InBr2I (C2/m)

This crystal was built from TlBr2I (P21/m) by replacing Tl by In.

Method
r2SCAN+rVV10: meta-GGA DFT (our DFT code), gave the structure
HSE06: hybrid DFT (our DFT code), at the r2SCAN+rVV10 geometry
rVV10: plane-wave DFT (our DFT code), relaxed for itself

Computing times, on virtual CPUs of a shared AMD EPYC server
Method | k-points | One run
r2SCAN+rVV10 (our DFT code) | 7×7×5 | 51 s on 1 CPU
r2SCAN+rVV10 (VASP) | 7×7×5 | not given
rVV10 (our DFT code) | 7×7×5 | 29 s on 1 CPU
r2SCAN (GPAW) | 7×7×5 | not given
TASK (VASP) | 7×7×5 | not given
HISS (our DFT code) | 4×4×3 | 38 s on 1 CPU
HSE06 (our DFT code) | 4×4×3 | 34 s on 1 CPU
RPA@r2SCAN (VASP) | n/a | not given
One run is the wall time to compute the 4-atom cell from scratch, at fixed geometry with those k-points, plus any analysis of its bands, orbitals and charges, which differs between methods. The RPA's time for a cell covers about twenty starts of its program, on the primitive cell and several k-meshes, which count as one run.

Spin-orbit coupling is left out of the properties listed below, though the crystal holds I. The formation energy's elemental references include the Br2 molecule and the I2 molecule.

Structure
The crystal is monoclinic (C2/m). Its primitive cell in extended XYZ format, in Å:
4
Lattice="0.2274 -2.4007 5.1124 0.2274 2.4007 5.1124 -5.7062 0 -0.4852" pbc="T T T"
Br -4.165 -1.2 5.271
Br -1.087 1.2 4.469
I -2.739 1.2 2.314
In 0.114 -1.2 2.556

Properties
Property | Method and value
Band gap (eV) | r2SCAN+rVV10 gives 1.61, HSE06 gives 2.11, rVV10 gives 1.26
Formation energy (eV/atom) | r2SCAN+rVV10 gives −0.642, rVV10 gives −0.710
Volume per atom (Å³) | r2SCAN+rVV10 gives 34.88, rVV10 gives 35.86
Bulk modulus (GPa) | rVV10 gives 15
Harmonic-mean electron mass (m_e) | r2SCAN+rVV10 gives 0.412, rVV10 gives 0.415
Shear modulus (GPa) | rVV10 gives 5

In r2SCAN+rVV10 the gap is direct; the valence edge is mainly Br p and In s; the conduction edge is mainly I p and Br p. LDA in the program GPAW disagrees on the volume per atom, giving 31.72 Å³. TASK in the program VASP disagrees on the harmonic-mean electron mass, giving 0.523 m_e. The cohesive energies that follow leave out zero-point motion and spin-orbit coupling. Auxiliary-field quantum Monte Carlo (AFQMC, in our DFT code with VASP) gives a cohesive energy of 2.16 ± 0.11 eV/atom at the r2SCAN+rVV10 geometry, while PBEsol gives 2.21, r2SCAN gives 1.98, Hartree-Fock gives 0.77 and the RPA on Hartree-Fock's orbitals gives 1.79.

Stability
At 0 K, r2SCAN+rVV10 finds a vibration that is very soft or unstable, though r2SCAN+rVV10 in the program VASP finds no imaginary vibration at the zone centre. The RPA's numerical error is about 5 meV per atom in a crystal with a clear gap and 15 in one without, or at times three times that, so it doesn't resolve smaller differences. In RPA@r2SCAN (VASP), at the r2SCAN+rVV10 geometry, this crystal's formation energy from the elements is −0.554 eV/atom.